Relaxed structures from a DFT study of Cl on Ge's site in Ge (Fd-3m)

They can include metastable forms and reference structures, such as a clean host or a free molecule. Learned potentials proposed many of the starting structures, and made any amorphous part.

A periodic cell (ClGe127, net moment 1 μB), relaxed in r2SCAN:
128
Lattice="11.353 -11.353 0 11.353 0 11.353 0 -11.353 11.353" pbc="T T T"
Ge 10.533 -9.272 2.061
Ge 7.79 -6.38 2.139
Ge 4.992 -3.565 2.149
Ge 2.421 -0.919 2.347
Ge 12.009 -13.488 3.545
Ge 9.179 -10.654 3.544
Ge 6.375 -7.804 3.556
Ge 3.545 -4.968 3.558
Ge 13.465 -9.224 4.944
Ge 10.665 -6.397 4.941
Ge 10.624 -12.039 4.971
Ge 7.798 -9.216 4.972
Ge 4.963 -6.381 4.98
Ge 2.136 -3.534 4.969
Ge 7.829 -3.548 4.974
Ge 5.046 -0.716 5.035
Ge 12.07 -16.319 6.405
Ge 9.221 -13.483 6.388
Ge 14.914 -13.476 6.397
Ge 6.395 -10.641 6.384
Ge 12.069 -10.643 6.387
Ge 3.544 -7.806 6.397
Ge 9.237 -7.8 6.371
Ge 6.396 -4.962 6.39
Ge 10.641 -14.899 7.808
Ge 7.808 -12.06 7.806
Ge 13.483 -12.062 7.804
Ge 4.994 -9.209 7.79
Ge 10.646 -9.219 7.798
Ge 16.304 -9.217 7.796
Ge 2.134 -6.397 7.836
Ge 7.834 -6.372 7.798
Ge 13.478 -6.384 7.794
Ge 4.975 -3.544 7.808
Ge 10.672 -3.509 7.832
Ge 7.824 -0.7 7.829
Ge 11.994 -19.171 9.232
Ge 9.219 -16.321 9.227
Ge 14.914 -16.309 9.235
Ge 6.391 -13.486 9.225
Ge 12.064 -13.481 9.228
Ge 17.745 -13.476 9.232
Ge 3.598 -10.689 9.161
Ge 9.233 -10.643 9.224
Ge 14.897 -10.641 9.228
Ge 6.415 -7.79 9.218
Ge 12.063 -7.801 9.225
Ge 9.237 -4.94 9.227
Ge 2.407 -9.015 10.461
Ge 7.808 -14.898 10.644
Ge 13.483 -14.897 10.646
Ge 10.65 -12.059 10.646
Ge 16.321 -12.054 10.645
Ge 7.824 -9.213 10.638
Ge 13.48 -9.218 10.644
Ge 19.122 -9.224 10.607
Ge 10.647 -6.375 10.638
Ge 16.301 -6.37 10.646
Ge 5.059 -6.305 10.629
Ge 13.435 -3.535 10.617
Ge 10.615 -17.735 10.67
Ge 4.996 -12.052 10.651
Ge 7.833 -3.513 10.651
Ge 10.754 -0.453 10.883
Ge 9.157 -19.159 12.049
Ge 3.599 -13.549 12.015
Ge 20.605 -13.415 12.001
Ge 15.035 -19.04 12.072
Ge 6.391 -16.323 12.063
Ge 12.066 -16.321 12.064
Ge 17.792 -16.269 12.078
Ge 9.231 -13.483 12.066
Ge 14.901 -13.476 12.067
Ge 6.418 -10.636 12.069
Ge 12.065 -10.637 12.072
Ge 17.739 -10.639 12.072
Ge 9.236 -7.795 12.069
Ge 14.893 -7.798 12.074
Ge 12.062 -4.961 12.073
Cl 13.137 -21.648 12.382
Ge 10.607 -3.531 13.437
Ge 13.474 -17.753 13.476
Ge 10.648 -14.903 13.482
Ge 16.313 -14.902 13.483
Ge 7.822 -12.062 13.488
Ge 13.483 -12.059 13.487
Ge 19.143 -12.093 13.471
Ge 5.014 -9.21 13.482
Ge 10.648 -9.216 13.489
Ge 16.314 -9.223 13.481
Ge 7.823 -6.37 13.486
Ge 13.475 -6.381 13.488
Ge 12.016 -19.225 14.827
Ge 17.765 -19.144 14.917
Ge 9.231 -16.329 14.9
Ge 14.893 -16.328 14.898
Ge 20.588 -16.302 14.912
Ge 6.41 -13.483 14.915
Ge 12.064 -13.481 14.908
Ge 17.72 -13.48 14.91
Ge 9.234 -10.639 14.915
Ge 14.896 -10.635 14.913
Ge 12.062 -7.797 14.918
Ge 15.018 -21.976 14.995
Ge 16.318 -17.736 16.315
Ge 13.481 -14.907 16.319
Ge 19.148 -14.896 16.32
Ge 10.647 -12.063 16.33
Ge 16.308 -12.058 16.33
Ge 7.819 -9.216 16.332
Ge 13.473 -9.224 16.331
Ge 10.645 -6.378 16.333
Ge 14.887 -19.159 17.724
Ge 12.057 -16.315 17.744
Ge 17.732 -16.316 17.744
Ge 14.886 -13.48 17.75
Ge 17.779 -21.98 17.786
Ge 20.583 -19.153 17.762
Ge 9.231 -13.478 17.76
Ge 12.059 -10.64 17.759
Ge 19.146 -17.736 19.161
Ge 16.311 -14.898 19.159
Ge 13.439 -12.095 19.178
Ge 10.594 -9.27 19.179
Ge 17.705 -19.144 20.573
Ge 14.88 -16.309 20.577
Ge 20.581 -22.055 20.65
Ge 11.969 -13.377 20.691

A periodic cell (ClGe53, net moment 1 μB), relaxed in r2SCAN with forces of up to 0.18 eV/Å left:
54
Lattice="8.5147 -8.5147 0 8.5147 0 8.5147 0 -8.5147 8.5147" pbc="T T T"
Ge 1.958 -0.563 1.926
Ge 4.978 -3.566 2.131
Ge 7.69 -6.27 2.353
Ge 9.287 -10.582 3.481
Ge 3.564 -4.995 3.543
Ge 6.368 -7.879 3.613
Ge 2.156 -3.505 4.877
Ge 4.925 -0.739 4.933
Ge 7.827 -9.289 4.988
Ge 4.955 -6.411 4.989
Ge 10.67 -6.442 5.015
Ge 7.777 -3.558 5.023
Ge 9.235 -13.405 6.245
Ge 6.391 -10.689 6.413
Ge 12.058 -10.671 6.394
Ge 3.566 -7.904 6.38
Ge 9.206 -7.834 6.419
Ge 6.372 -5.005 6.432
Ge 2.25 -6.229 7.577
Ge 7.652 -0.953 7.616
Ge 7.828 -12.108 7.796
Ge 4.959 -9.303 7.839
Ge 10.638 -9.259 7.813
Ge 13.523 -6.455 7.823
Ge 7.793 -6.424 7.84
Ge 4.92 -3.6 7.826
Ge 10.702 -3.598 7.857
Cl 8.832 -15.657 8.536
Ge 6.397 -13.505 9.236
Ge 9.22 -10.677 9.238
Ge 6.358 -7.841 9.246
Ge 12.066 -7.845 9.235
Ge 9.22 -4.994 9.243
Ge 12.034 -13.533 9.3
Ge 14.882 -10.712 9.274
Ge 3.507 -10.636 9.314
Ge 7.792 -9.262 10.644
Ge 10.654 -6.414 10.639
Ge 10.611 -12.094 10.677
Ge 13.469 -9.261 10.659
Ge 4.924 -6.464 10.691
Ge 7.827 -3.572 10.681
Ge 11.959 -16.427 12.04
Ge 9.226 -7.839 12.047
Ge 14.889 -13.523 12.054
Ge 6.382 -10.67 12.086
Ge 12.071 -10.701 12.091
Ge 9.249 -13.498 12.17
Ge 13.494 -12.117 13.504
Ge 10.631 -9.267 13.459
Ge 7.808 -6.422 13.452
Ge 14.877 -16.376 14.839
Ge 12.099 -13.539 14.948
Ge 9.299 -10.725 14.921

A periodic cell (ClGe53, net moment 1 μB), relaxed in r2SCAN with forces of up to 0.18 eV/Å left:
54
Lattice="8.5147 -8.5147 0 8.5147 0 8.5147 0 -8.5147 8.5147" pbc="T T T"
Ge 7.921 -6.54 1.975
Ge 4.987 -3.542 2.177
Ge 2.301 -0.872 2.299
Ge 6.42 -7.729 3.515
Ge 9.155 -10.648 3.593
Ge 3.523 -4.949 3.563
Ge 4.996 -6.339 4.935
Ge 7.75 -9.19 4.98
Ge 10.575 -6.349 4.99
Ge 2.111 -3.55 4.999
Ge 7.793 -3.548 4.969
Ge 4.933 -0.689 5.013
Ge 3.616 -7.806 6.291
Ge 9.138 -13.482 6.405
Ge 6.362 -10.644 6.402
Ge 12.043 -10.649 6.435
Ge 9.207 -7.816 6.414
Ge 6.369 -4.942 6.418
Ge 7.34 -1.125 7.373
Ge 2.272 -6.306 7.64
Ge 7.737 -12.073 7.847
Ge 4.958 -9.207 7.802
Ge 10.617 -9.231 7.836
Ge 7.787 -6.38 7.81
Ge 10.625 -3.529 7.827
Ge 13.45 -6.321 7.862
Ge 4.907 -3.591 7.856
Cl 1.346 -8.242 8.739
Ge 3.595 -10.679 9.227
Ge 9.201 -10.665 9.245
Ge 6.378 -7.804 9.24
Ge 12.05 -7.805 9.241
Ge 9.209 -4.964 9.236
Ge 6.405 -13.517 9.33
Ge 12.008 -13.506 9.305
Ge 14.828 -10.673 9.298
Ge 7.782 -9.236 10.65
Ge 10.634 -6.376 10.646
Ge 10.566 -12.102 10.698
Ge 13.465 -9.194 10.689
Ge 4.948 -6.409 10.662
Ge 7.781 -3.564 10.654
Ge 9.097 -13.559 12.048
Ge 12.024 -16.271 12.123
Ge 14.864 -13.476 12.087
Ge 12.032 -10.654 12.054
Ge 6.368 -10.611 12.121
Ge 9.206 -7.799 12.053
Ge 13.444 -12.053 13.495
Ge 10.631 -9.214 13.454
Ge 7.775 -6.398 13.465
Ge 14.83 -16.232 14.921
Ge 12.028 -13.464 14.931
Ge 9.247 -10.662 14.864

A periodic cell (ClGe53, charge +1), relaxed in HSE06:
54
Lattice="8.5147 -8.5147 0 8.5147 0 8.5147 0 -8.5147 8.5147" pbc="T T T"
Ge 4.969 -3.548 2.151
Ge 7.655 -6.201 2.275
Ge 2.31 -0.862 2.273
Ge 9.201 -10.666 3.563
Ge 6.366 -7.827 3.563
Ge 3.542 -4.973 3.556
Ge 7.806 -9.224 4.973
Ge 4.962 -6.372 4.977
Ge 10.634 -6.394 4.967
Ge 2.142 -3.555 4.977
Ge 7.793 -3.52 4.975
Ge 4.99 -0.721 4.971
Ge 9.175 -13.473 6.375
Ge 6.379 -10.648 6.386
Ge 12.067 -10.636 6.39
Ge 3.555 -7.85 6.378
Ge 9.222 -7.807 6.393
Ge 6.394 -4.96 6.391
Ge 2.267 -6.245 7.697
Ge 7.8 -12.045 7.811
Ge 4.982 -9.229 7.813
Ge 10.645 -9.222 7.794
Ge 7.807 -6.384 7.794
Ge 13.459 -6.399 7.799
Ge 10.632 -3.572 7.799
Ge 4.982 -3.531 7.785
Ge 7.763 -0.75 7.758
Ge 6.348 -13.462 9.198
Ge 3.569 -10.684 9.2
Ge 9.228 -10.632 9.223
Ge 14.906 -10.639 9.237
Ge 6.397 -7.801 9.224
Ge 12.05 -7.807 9.232
Ge 9.222 -4.98 9.232
Ge 12.111 -13.432 9.259
Cl 9.533 -16.01 9.465
Ge 10.644 -12.038 10.638
Ge 7.807 -9.222 10.63
Ge 13.469 -9.225 10.63
Ge 4.988 -6.386 10.637
Ge 10.642 -6.387 10.641
Ge 7.803 -3.563 10.63
Ge 12.101 -16.298 12.092
Ge 14.902 -13.478 12.077
Ge 9.247 -13.439 12.095
Ge 6.397 -10.631 12.06
Ge 12.068 -10.638 12.078
Ge 9.223 -7.806 12.056
Ge 13.477 -12.067 13.479
Ge 10.626 -9.229 13.465
Ge 7.797 -6.404 13.463
Ge 14.907 -16.31 14.92
Ge 12.059 -13.486 14.898
Ge 9.238 -10.635 14.923

A periodic cell (ClGe53, net moment 1 μB), relaxed in HSE06:
54
Lattice="8.5147 -8.5147 0 8.5147 0 8.5147 0 -8.5147 8.5147" pbc="T T T"
Ge 4.952 -3.566 2.137
Ge 7.633 -6.196 2.282
Ge 2.305 -0.885 2.274
Ge 9.187 -10.691 3.545
Ge 6.342 -7.842 3.545
Ge 3.526 -4.992 3.554
Ge 10.627 -6.404 4.937
Ge 7.799 -9.233 4.953
Ge 4.944 -6.391 4.984
Ge 2.127 -3.573 4.982
Ge 7.813 -3.503 4.988
Ge 5.007 -0.701 4.982
Ge 9.155 -13.506 6.372
Ge 6.367 -10.659 6.365
Ge 12.076 -10.645 6.375
Ge 3.519 -7.869 6.377
Ge 9.217 -7.813 6.379
Ge 6.385 -4.955 6.377
Ge 2.236 -6.272 7.704
Ge 7.791 -12.052 7.798
Ge 4.972 -9.239 7.8
Ge 10.647 -9.23 7.781
Ge 7.799 -6.385 7.781
Ge 13.46 -6.433 7.753
Ge 10.598 -3.572 7.755
Ge 5.014 -3.501 7.793
Ge 8.021 -0.493 7.953
Ge 14.99 -10.557 9.122
Ge 6.327 -13.482 9.169
Ge 12.123 -13.42 9.201
Ge 3.547 -10.706 9.173
Ge 9.22 -10.636 9.216
Ge 6.392 -7.811 9.215
Ge 12.054 -7.814 9.227
Ge 9.216 -4.978 9.227
Cl 9.724 -15.799 9.854
Ge 10.648 -12.053 10.615
Ge 13.491 -9.262 10.584
Ge 7.797 -9.232 10.636
Ge 4.972 -6.385 10.612
Ge 10.623 -6.408 10.636
Ge 7.767 -3.543 10.584
Ge 14.907 -13.487 12.049
Ge 12.118 -16.317 12.092
Ge 9.234 -13.418 12.101
Ge 6.38 -10.65 12.065
Ge 12.058 -10.631 12.052
Ge 9.211 -7.818 12.077
Ge 13.464 -12.079 13.447
Ge 10.593 -9.279 13.481
Ge 7.747 -6.435 13.477
Ge 12.046 -13.5 14.88
Ge 14.944 -16.4 14.972
Ge 9.146 -10.599 14.978

A periodic cell (ClGe53, charge -1), relaxed in HSE06:
54
Lattice="8.5147 -8.5147 0 8.5147 0 8.5147 0 -8.5147 8.5147" pbc="T T T"
Cl 9.254 -7.765 2.103
Ge 4.959 -3.54 2.134
Ge 7.544 -6.126 2.383
Ge 2.375 -0.956 2.386
Ge 3.526 -4.974 3.544
Ge 9.201 -10.75 3.601
Ge 6.265 -7.813 3.598
Ge 7.805 -9.209 4.926
Ge 10.629 -6.386 4.924
Ge 4.889 -6.377 5.016
Ge 2.124 -3.612 5.019
Ge 7.793 -3.465 5.023
Ge 5.035 -0.706 5.022
Ge 6.372 -10.643 6.325
Ge 9.221 -13.578 6.398
Ge 12.083 -10.664 6.389
Ge 3.437 -7.795 6.393
Ge 9.218 -7.796 6.365
Ge 6.35 -4.933 6.388
Ge 7.819 -12.055 7.725
Ge 4.958 -9.196 7.724
Ge 13.476 -6.395 7.726
Ge 10.616 -3.536 7.729
Ge 10.646 -9.223 7.763
Ge 7.79 -6.369 7.763
Ge 1.738 -6.765 7.876
Ge 4.957 -3.543 7.87
Ge 8.182 -0.311 7.885
Ge 11.893 -13.637 9.029
Ge 15.054 -10.473 9.024
Ge 6.339 -13.43 9.146
Ge 3.583 -10.675 9.147
Ge 9.211 -10.642 9.188
Ge 6.372 -7.805 9.188
Ge 12.063 -7.787 9.189
Ge 9.223 -4.95 9.19
Ge 10.648 -12.105 10.532
Ge 13.523 -9.228 10.534
Ge 4.911 -6.367 10.534
Ge 7.784 -3.488 10.533
Ge 7.802 -9.213 10.601
Ge 10.631 -6.382 10.602
Ge 14.877 -13.457 11.944
Ge 12.07 -10.652 11.944
Ge 9.216 -7.798 12.041
Ge 12.175 -16.3 12.118
Ge 9.23 -13.356 12.118
Ge 6.394 -10.62 12.058
Ge 13.473 -12.055 13.387
Ge 10.67 -9.255 13.391
Ge 7.761 -6.342 13.391
Ge 12.059 -13.466 14.842
Ge 14.998 -16.316 14.916
Ge 9.21 -10.529 14.921

A periodic cell (ClGe53, charge -2, net moment 1 μB), relaxed in HSE06:
54
Lattice="8.5147 -8.5147 0 8.5147 0 8.5147 0 -8.5147 8.5147" pbc="T T T"
Cl 9.24 -7.781 2.11
Ge 4.959 -3.537 2.119
Ge 7.541 -6.116 2.331
Ge 2.384 -0.963 2.338
Ge 3.532 -4.967 3.55
Ge 9.226 -10.747 3.592
Ge 6.269 -7.784 3.587
Ge 7.81 -9.203 4.893
Ge 10.624 -6.391 4.893
Ge 4.885 -6.39 5.023
Ge 2.109 -3.617 5.027
Ge 7.807 -3.46 5.032
Ge 5.04 -0.692 5.033
Ge 6.383 -10.632 6.311
Ge 9.241 -13.592 6.416
Ge 12.086 -10.669 6.388
Ge 3.422 -7.774 6.41
Ge 9.217 -7.797 6.353
Ge 6.345 -4.928 6.387
Ge 7.819 -12.059 7.714
Ge 4.953 -9.197 7.712
Ge 13.481 -6.392 7.716
Ge 10.617 -3.533 7.717
Ge 10.646 -9.223 7.76
Ge 7.789 -6.37 7.759
Ge 1.732 -6.77 7.935
Ge 4.955 -3.545 7.884
Ge 8.193 -0.304 7.95
Ge 11.893 -13.637 9.025
Ge 15.054 -10.474 9.018
Ge 6.337 -13.426 9.14
Ge 3.583 -10.675 9.139
Ge 9.21 -10.645 9.186
Ge 6.368 -7.807 9.185
Ge 12.067 -7.785 9.186
Ge 9.225 -4.948 9.187
Ge 10.645 -12.11 10.54
Ge 13.53 -9.223 10.54
Ge 4.905 -6.372 10.541
Ge 7.788 -3.484 10.54
Ge 7.797 -9.218 10.604
Ge 10.636 -6.377 10.604
Ge 14.883 -13.463 11.946
Ge 12.067 -10.645 11.945
Ge 9.216 -7.798 12.042
Ge 12.172 -16.327 12.11
Ge 9.204 -13.359 12.111
Ge 6.388 -10.625 12.067
Ge 13.474 -12.055 13.386
Ge 10.666 -9.251 13.407
Ge 7.765 -6.347 13.408
Ge 12.05 -13.476 14.828
Ge 15.014 -16.335 14.938
Ge 9.19 -10.514 14.94

A periodic cell (ClGe53, charge -3), relaxed in HSE06:
54
Lattice="8.5147 -8.5147 0 8.5147 0 8.5147 0 -8.5147 8.5147" pbc="T T T"
Ge 2.163 -0.751 1.805
Cl 8.936 -7.504 2.147
Ge 5.139 -3.741 2.189
Ge 7.305 -5.902 2.542
Ge 9.328 -10.611 3.435
Ge 3.54 -5.013 3.594
Ge 6.177 -7.786 3.661
Ge 7.828 -9.207 4.836
Ge 10.608 -6.428 4.836
Ge 2.092 -3.558 4.944
Ge 4.965 -0.692 4.944
Ge 4.806 -6.446 5.144
Ge 7.839 -3.406 5.15
Ge 6.421 -10.639 6.28
Ge 9.205 -7.804 6.338
Ge 9.31 -13.611 6.386
Ge 12.093 -10.69 6.365
Ge 6.344 -4.95 6.417
Ge 3.414 -7.874 6.527
Ge 7.871 -12.072 7.659
Ge 10.646 -9.239 7.733
Ge 13.481 -6.465 7.66
Ge 4.961 -9.329 7.775
Ge 7.792 -6.396 7.786
Ge 10.723 -3.572 7.771
Ge 4.952 -3.554 7.899
Ge 1.734 -6.81 8.008
Ge 8.215 -0.32 8.024
Ge 11.91 -13.658 9.047
Ge 6.431 -13.534 9.024
Ge 15.061 -10.504 9.044
Ge 9.219 -10.659 9.179
Ge 6.359 -7.847 9.19
Ge 12.065 -7.81 9.181
Ge 9.243 -4.963 9.193
Ge 3.702 -10.831 9.311
Ge 10.642 -12.125 10.548
Ge 13.527 -9.237 10.549
Ge 7.8 -9.248 10.616
Ge 4.9 -6.415 10.568
Ge 10.644 -6.402 10.619
Ge 7.818 -3.493 10.567
Ge 14.906 -13.5 11.932
Ge 12.018 -16.437 11.954
Ge 12.075 -10.672 11.971
Ge 6.413 -10.659 12.106
Ge 9.229 -7.834 12.06
Ge 9.187 -13.286 12.182
Ge 13.501 -12.097 13.387
Ge 10.672 -9.283 13.448
Ge 7.778 -6.376 13.424
Ge 12.044 -13.535 14.794
Ge 15.015 -16.423 14.903
Ge 9.262 -10.53 15.057

A periodic cell (ClGe53, charge +1), relaxed in DD-RSH-CAM:
54
Lattice="8.5147 -8.5147 0 8.5147 0 8.5147 0 -8.5147 8.5147" pbc="T T T"
Ge 4.969 -3.548 2.149
Ge 7.661 -6.21 2.268
Ge 2.302 -0.857 2.266
Ge 9.2 -10.664 3.562
Ge 6.368 -7.827 3.562
Ge 3.542 -4.973 3.557
Ge 7.806 -9.225 4.973
Ge 4.961 -6.375 4.978
Ge 10.633 -6.395 4.965
Ge 2.139 -3.556 4.978
Ge 7.795 -3.517 4.977
Ge 4.992 -0.718 4.973
Ge 9.174 -13.477 6.379
Ge 6.379 -10.647 6.387
Ge 12.067 -10.636 6.389
Ge 3.552 -7.851 6.381
Ge 9.222 -7.807 6.393
Ge 6.393 -4.96 6.39
Ge 2.262 -6.25 7.702
Ge 7.8 -12.045 7.811
Ge 4.982 -9.228 7.813
Ge 10.645 -9.222 7.793
Ge 7.807 -6.384 7.793
Ge 13.458 -6.399 7.8
Ge 10.632 -3.573 7.8
Ge 4.984 -3.529 7.786
Ge 7.769 -0.743 7.768
Ge 6.351 -13.465 9.197
Ge 3.567 -10.681 9.199
Ge 9.229 -10.632 9.223
Ge 14.909 -10.636 9.241
Ge 6.397 -7.8 9.223
Ge 12.049 -7.808 9.232
Ge 9.222 -4.981 9.232
Ge 12.11 -13.433 9.258
Cl 9.53 -16.014 9.459
Ge 10.644 -12.038 10.637
Ge 7.807 -9.222 10.63
Ge 13.468 -9.225 10.631
Ge 4.988 -6.386 10.636
Ge 10.643 -6.386 10.641
Ge 7.803 -3.564 10.631
Ge 12.099 -16.299 12.09
Ge 14.901 -13.478 12.077
Ge 9.246 -13.439 12.093
Ge 6.397 -10.631 12.06
Ge 12.068 -10.639 12.078
Ge 9.223 -7.806 12.054
Ge 13.477 -12.067 13.481
Ge 10.626 -9.228 13.463
Ge 7.798 -6.405 13.462
Ge 14.912 -16.307 14.924
Ge 12.058 -13.488 14.897
Ge 9.242 -10.63 14.927

A periodic cell (ClGe53, net moment 1 μB), relaxed in DD-RSH-CAM:
54
Lattice="8.5147 -8.5147 0 8.5147 0 8.5147 0 -8.5147 8.5147" pbc="T T T"
Ge 4.951 -3.567 2.134
Ge 7.635 -6.202 2.276
Ge 2.299 -0.883 2.267
Ge 9.186 -10.69 3.543
Ge 6.343 -7.842 3.543
Ge 3.527 -4.992 3.556
Ge 10.625 -6.407 4.931
Ge 7.798 -9.233 4.952
Ge 4.943 -6.395 4.985
Ge 2.123 -3.575 4.983
Ge 7.813 -3.499 4.992
Ge 5.01 -0.7 4.985
Ge 9.153 -13.51 6.375
Ge 6.367 -10.659 6.366
Ge 12.075 -10.646 6.374
Ge 3.514 -7.87 6.38
Ge 9.217 -7.814 6.378
Ge 6.384 -4.956 6.376
Ge 2.226 -6.28 7.71
Ge 7.792 -12.052 7.798
Ge 4.972 -9.238 7.8
Ge 10.647 -9.23 7.78
Ge 7.799 -6.385 7.781
Ge 13.458 -6.434 7.752
Ge 10.597 -3.574 7.754
Ge 5.018 -3.496 7.794
Ge 8.036 -0.478 7.967
Ge 14.998 -10.549 9.121
Ge 6.328 -13.485 9.166
Ge 12.122 -13.421 9.195
Ge 3.545 -10.705 9.17
Ge 9.221 -10.636 9.216
Ge 6.392 -7.81 9.215
Ge 12.054 -7.815 9.228
Ge 9.215 -4.979 9.228
Cl 9.725 -15.8 9.858
Ge 10.649 -12.055 10.613
Ge 13.492 -9.263 10.583
Ge 7.798 -9.231 10.636
Ge 4.97 -6.384 10.61
Ge 10.624 -6.408 10.637
Ge 7.766 -3.542 10.583
Ge 14.906 -13.488 12.048
Ge 12.119 -16.319 12.089
Ge 9.232 -13.418 12.098
Ge 6.38 -10.65 12.063
Ge 12.058 -10.632 12.051
Ge 9.211 -7.818 12.078
Ge 13.464 -12.079 13.448
Ge 10.594 -9.28 13.48
Ge 7.746 -6.435 13.477
Ge 12.043 -13.502 14.876
Ge 14.952 -16.4 14.98
Ge 9.147 -10.591 14.986

A periodic cell (ClGe53, charge -1), relaxed in DD-RSH-CAM:
54
Lattice="8.5147 -8.5147 0 8.5147 0 8.5147 0 -8.5147 8.5147" pbc="T T T"
Cl 9.254 -7.765 2.112
Ge 4.959 -3.54 2.135
Ge 7.544 -6.126 2.376
Ge 2.375 -0.956 2.38
Ge 3.525 -4.975 3.543
Ge 9.202 -10.753 3.601
Ge 6.263 -7.811 3.597
Ge 7.808 -9.207 4.921
Ge 10.627 -6.388 4.919
Ge 4.885 -6.377 5.021
Ge 2.124 -3.617 5.024
Ge 7.793 -3.46 5.028
Ge 5.039 -0.707 5.026
Ge 6.374 -10.641 6.32
Ge 9.22 -13.584 6.406
Ge 12.084 -10.665 6.39
Ge 3.43 -7.795 6.4
Ge 9.218 -7.796 6.364
Ge 6.349 -4.931 6.39
Ge 7.82 -12.052 7.724
Ge 4.96 -9.195 7.723
Ge 13.474 -6.395 7.725
Ge 10.616 -3.539 7.728
Ge 10.646 -9.223 7.762
Ge 7.79 -6.369 7.762
Ge 1.724 -6.78 7.889
Ge 4.957 -3.544 7.876
Ge 11.884 -13.647 9.022
Ge 15.063 -10.464 9.016
Ge 6.338 -13.429 9.142
Ge 3.584 -10.676 9.144
Ge 9.212 -10.64 9.188
Ge 6.373 -7.804 9.188
Ge 12.062 -7.788 9.189
Ge 9.223 -4.952 9.191
Ge 10.648 -12.109 10.528
Ge 13.527 -9.229 10.529
Ge 4.907 -6.367 10.53
Ge 7.784 -3.484 10.528
Ge 7.803 -9.212 10.602
Ge 10.63 -6.383 10.603
Ge 14.875 -13.455 11.938
Ge 12.072 -10.654 11.937
Ge 9.216 -7.797 12.044
Ge 12.178 -16.301 12.118
Ge 9.229 -13.354 12.118
Ge 6.395 -10.62 12.057
Ge 13.473 -12.055 13.385
Ge 10.671 -9.257 13.389
Ge 7.759 -6.339 13.389
Ge 12.057 -13.468 14.837
Ge 15.005 -16.315 14.923
Ge 9.21 -10.522 14.929
Ge 8.197 -8.81 16.414

A periodic cell (ClGe53, charge -2, net moment 1 μB), relaxed in DD-RSH-CAM:
54
Lattice="8.5147 -8.5147 0 8.5147 0 8.5147 0 -8.5147 8.5147" pbc="T T T"
Cl 9.241 -7.781 2.122
Ge 4.959 -3.536 2.117
Ge 7.54 -6.115 2.328
Ge 2.385 -0.964 2.335
Ge 3.533 -4.967 3.549
Ge 9.225 -10.75 3.593
Ge 6.266 -7.785 3.587
Ge 7.811 -9.202 4.889
Ge 10.623 -6.393 4.888
Ge 4.881 -6.389 5.027
Ge 2.11 -3.621 5.031
Ge 7.806 -3.456 5.037
Ge 5.044 -0.693 5.037
Ge 6.385 -10.63 6.307
Ge 9.242 -13.6 6.423
Ge 12.088 -10.671 6.39
Ge 3.414 -7.773 6.417
Ge 9.218 -7.797 6.352
Ge 6.343 -4.927 6.389
Ge 7.821 -12.056 7.711
Ge 4.956 -9.195 7.709
Ge 13.479 -6.393 7.714
Ge 10.615 -3.535 7.714
Ge 10.646 -9.223 7.758
Ge 7.79 -6.37 7.758
Ge 4.955 -3.545 7.891
Ge 1.718 -6.784 7.95
Ge 8.207 -0.29 7.966
Ge 11.884 -13.646 9.017
Ge 15.063 -10.465 9.009
Ge 6.337 -13.425 9.134
Ge 3.584 -10.676 9.132
Ge 9.21 -10.644 9.186
Ge 6.369 -7.807 9.185
Ge 12.066 -7.785 9.186
Ge 9.225 -4.949 9.187
Ge 10.645 -12.113 10.535
Ge 13.533 -9.224 10.534
Ge 4.902 -6.371 10.536
Ge 7.787 -3.48 10.534
Ge 7.797 -9.217 10.605
Ge 10.636 -6.377 10.605
Ge 14.881 -13.461 11.94
Ge 12.069 -10.647 11.94
Ge 9.216 -7.798 12.045
Ge 12.175 -16.327 12.11
Ge 9.205 -13.356 12.111
Ge 6.388 -10.626 12.066
Ge 13.474 -12.055 13.385
Ge 10.667 -9.254 13.406
Ge 7.763 -6.345 13.407
Ge 12.047 -13.478 14.823
Ge 15.022 -16.336 14.946
Ge 9.189 -10.506 14.948

A periodic cell (ClGe53, charge -3), relaxed in DD-RSH-CAM:
54
Lattice="8.5147 -8.5147 0 8.5147 0 8.5147 0 -8.5147 8.5147" pbc="T T T"
Ge 2.16 -0.747 1.798
Cl 8.938 -7.505 2.156
Ge 5.147 -3.75 2.189
Ge 7.302 -5.899 2.543
Ge 9.329 -10.608 3.431
Ge 3.539 -5.013 3.596
Ge 6.174 -7.787 3.661
Ge 7.83 -9.206 4.83
Ge 10.606 -6.429 4.83
Ge 2.09 -3.555 4.946
Ge 4.963 -0.691 4.945
Ge 4.801 -6.448 5.151
Ge 7.842 -3.401 5.157
Ge 6.423 -10.636 6.277
Ge 9.206 -7.804 6.336
Ge 9.32 -13.619 6.391
Ge 12.097 -10.693 6.369
Ge 6.342 -4.948 6.417
Ge 3.401 -7.871 6.54
Ge 7.877 -12.071 7.651
Ge 10.647 -9.239 7.732
Ge 13.481 -6.47 7.652
Ge 4.96 -9.329 7.773
Ge 7.792 -6.396 7.785
Ge 10.722 -3.571 7.769
Ge 4.953 -3.555 7.908
Ge 1.717 -6.816 8.025
Ge 8.222 -0.303 8.041
Ge 11.902 -13.666 9.033
Ge 6.437 -13.54 9.01
Ge 15.069 -10.495 9.03
Ge 9.22 -10.66 9.18
Ge 6.357 -7.846 9.19
Ge 12.066 -7.81 9.181
Ge 9.241 -4.962 9.193
Ge 3.705 -10.834 9.312
Ge 10.646 -12.131 10.542
Ge 13.533 -9.241 10.543
Ge 7.8 -9.247 10.617
Ge 4.894 -6.411 10.563
Ge 10.643 -6.402 10.62
Ge 7.814 -3.487 10.561
Ge 14.908 -13.501 11.928
Ge 12.016 -16.439 11.95
Ge 12.076 -10.673 11.966
Ge 6.412 -10.659 12.108
Ge 9.229 -7.834 12.065
Ge 9.188 -13.283 12.182
Ge 13.502 -12.098 13.386
Ge 7.777 -6.375 13.43
Ge 10.674 -9.286 13.45
Ge 12.042 -13.538 14.79
Ge 15.023 -16.433 14.909
Ge 9.258 -10.517 15.071
